Relaxed structures: Co3GeSi2

Biaxial strain was applied to Co3GeSi2 in the (010) plane. Positive strain is tensile. Indices refer to the conventional cell of the ordered crystal (Cmmm). On the cubic axes of the simpler crystal in which Si and Ge aren't told apart, (010) is of the type {110}. The atoms and the rest of the lattice relaxed, so that the only stress is the imposed one.

Co3GeSi2 (Cmmm), -2% biaxial strain in the (010) plane, spin-polarized, relaxed in PBEsol (GPAW):
{"group": "Cmmm", "cell": {"a": 3.906, "b": 12.369, "c": 2.705}, "sites": [["Co", "2b", 0, 0.5, 0], ["Co", "4i", 0, 0.1752, 0], ["Ge", "2d", 0, 0, 0.5], ["Si", "4j", 0, 0.3331, 0.5]]}

Co3GeSi2 (Cmmm), -1% biaxial strain in the (010) plane, spin-polarized, relaxed in PBEsol (GPAW):
{"group": "Cmmm", "cell": {"a": 3.946, "b": 12.199, "c": 2.733}, "sites": [["Co", "2b", 0, 0.5, 0], ["Co", "4i", 0, 0.1739, 0], ["Ge", "2d", 0, 0, 0.5], ["Si", "4j", 0, 0.3327, 0.5]]}

Co3GeSi2 (Cmmm), +1% biaxial strain in the (010) plane, spin-polarized, relaxed in PBEsol (GPAW):
{"group": "Cmmm", "cell": {"a": 4.026, "b": 11.894, "c": 2.788}, "sites": [["Co", "2b", 0, 0.5, 0], ["Co", "4i", 0, 0.1725, 0], ["Ge", "2d", 0, 0, 0.5], ["Si", "4j", 0, 0.3324, 0.5]]}

Co3GeSi2 (Cmmm), +2% biaxial strain in the (010) plane, spin-polarized, relaxed in PBEsol (GPAW):
{"group": "Cmmm", "cell": {"a": 4.066, "b": 11.75, "c": 2.816}, "sites": [["Co", "2b", 0, 0.5, 0], ["Co", "4i", 0, 0.1721, 0], ["Ge", "2d", 0, 0, 0.5], ["Si", "4j", 0, 0.3323, 0.5]]}

Co3GeSi2 (Cmmm), +2% biaxial strain in the (010) plane, other dimensions held, spin-polarized, relaxed in PBEsol (GPAW):
{"group": "Cmmm", "cell": {"a": 4.066, "b": 12.044, "c": 2.816}, "sites": [["Co", "2b", 0, 0.5, 0], ["Co", "4i", 0, 0.1729, 0], ["Ge", "2d", 0, 0, 0.5], ["Si", "4j", 0, 0.3323, 0.5]]}
